Tetragonal Sc2Fe4Nb2Si7 from first principles

The starting structure is that of Sc4Co4Ge7 (I4/mmm), with Co replaced by Fe, the Sc on one of its sites replaced by Nb, and Ge replaced by Si.

VASP relaxed the atoms and the lattice in PBE, with PBE PAW potentials (Si, Sc_sv, Fe_pv, Nb_pv), a 520 eV cutoff, Gaussian smearing of 0.1 eV and 6×6×6 k-points along the computed cell's own vectors. The spins are collinear and spin–orbit coupling is left out, so no moment has an orbital part. An atom's moment is the part within a sphere round it, so the atoms' moments needn't add up to the cell's. In a test, such moments on V to Ni lay typically 0.2 to 0.4 μB from measured ordered moments. In a test, a search of spin orders like the one below ended with antiparallel spins for three in four known antiferromagnets, and with parallel ones for seven in eight ferromagnets.

Computing times, on virtual CPUs of a shared Intel Xeon server
Method | k-points | Work | Runs | Total CPU time
PBE (VASP) | 6×6×6 | 1 cell of 30 atoms, relaxed | 8 | 26 h
A total includes any relaxation, mostly from another method's geometry, and further runs for band edges, spin states, other properties or references, whose cells and meshes can differ.

The PBE formation energy is against the pure elements, each relaxed by the same method, and has no fitted corrections. In a test on known compounds, such values lay typically 0.05 eV per atom from measured enthalpies, and over 0.18 in one case of ten. It doesn't show whether the crystal is stable against other compounds.

Net spin moment of the 30-atom cell: PBE gives 3.06 μB
Formation energy: PBE gives −0.665 eV/atom
Volume: PBE gives 13.70 Å³ per atom

In PBE the state given has antiparallel spins that don't cancel, and no gap or one of under 0.1 eV. Its spins started with sizes of 3 μB on Fe. The crystal was first relaxed from a start with parallel spins, and two other patterns of signs were then tried at that geometry. The lower lay 2 meV per atom of Fe below the first state, so it was relaxed in its turn and is the one given. The first had parallel spins, with a net moment of 5.81 μB for this cell. So small a difference leaves the true order open. The relaxation kept the symmetry of the atoms and their starting spins. Any distortions of under 0.02 Å were then averaged out.

The crystal is tetragonal (I4/mmm). Its 30-atom cell in POSCAR format:
Sc2Fe4Nb2Si7
1.0
0 0 -4.9721
6.4278 -6.4278 -2.4861
-6.4278 -6.4278 2.4861
Si Sc Fe Nb
14 4 8 4
Direct
0.7078 0 0.4156
0.2922 0 0.5844
0.7078 0.5844 0
0.2922 0.4156 0
0.7018 0.2982 0.7018
0.2982 0.7018 0.2982
0 0.2982 0.2982
0 0.7018 0.7018
0.0932 0.4068 0.5932
0.9068 0.5932 0.4068
0.5 0.4068 0.4068
0.5 0.5932 0.5932
0.257 0 0
0.743 0 0
0.862 0 0.7241
0.138 0 0.2759
0.862 0.2759 0
0.138 0.7241 0
0.1011 0.5 0.2022
0.3989 0.5 0.7978
0.1011 0.7978 0.5
0.3989 0.2022 0.5
0.6011 0.7978 0.5
0.8989 0.2022 0.5
0.6011 0.5 0.2022
0.8989 0.5 0.7978
0.3067 0.1933 0.8067
0.6933 0.8067 0.1933
0.5 0.1933 0.1933
0.5 0.8067 0.8067

Spin moments in μB, in the same order of atoms:
PBE: 0.00 0.00 −0.02 −0.02 0.00 −0.03 0.00 −0.03 0.00 −0.02 0.00 −0.02 0.00 0.00 0.00 0.00 −0.02 −0.04 0.88 0.88 0.90 −0.93 0.90 −0.93 0.88 0.88 0.00 −0.03 0.00 −0.03